Relaxed structures: MgCd3Te4

In MgCd3Te4, every Mg atom was replaced by Be or Zn. Each began in the structure of MgCd3Te4, and the atoms and the lattice relaxed within its symmetry.

MgCd3Te4 (R3m), relaxed in rev-vdW-DF2 (CP2K):
{"group": "R3m", "cell": {"a": 4.665, "c": 45.499}, "sites": [["Cd", "3a", 0, 0, 0.5008], ["Cd", "3a", 0, 0, 0.7503], ["Cd", "3a", 0, 0, 0.9996], ["Mg", "3a", 0, 0, 0.2488], ["Te", "3a", 0, 0, 0.0625], ["Te", "3a", 0, 0, 0.3115], ["Te", "3a", 0, 0, 0.5633], ["Te", "3a", 0, 0, 0.8131]]}

BeCd3Te4 (R3m), relaxed in r2SCAN (our DFT code):
{"group": "R3m", "cell": {"a": 4.473, "c": 44.424}, "sites": [["Be", "3a", 0, 0, 0.7493], ["Cd", "3a", 0, 0, 0.0037], ["Cd", "3a", 0, 0, 0.2494], ["Cd", "3a", 0, 0, 0.4949], ["Te", "3a", 0, 0, 0.1862], ["Te", "3a", 0, 0, 0.4313], ["Te", "3a", 0, 0, 0.6947], ["Te", "3a", 0, 0, 0.9405]]}

ZnCd3Te4 (R3m), relaxed in rev-vdW-DF2 (CP2K):
{"group": "R3m", "cell": {"a": 4.598, "c": 45.152}, "sites": [["Cd", "3a", 0, 0, 0.0019], ["Cd", "3a", 0, 0, 0.2496], ["Cd", "3a", 0, 0, 0.4974], ["Te", "3a", 0, 0, 0.1865], ["Te", "3a", 0, 0, 0.4342], ["Te", "3a", 0, 0, 0.6911], ["Te", "3a", 0, 0, 0.9387], ["Zn", "3a", 0, 0, 0.7507]]}
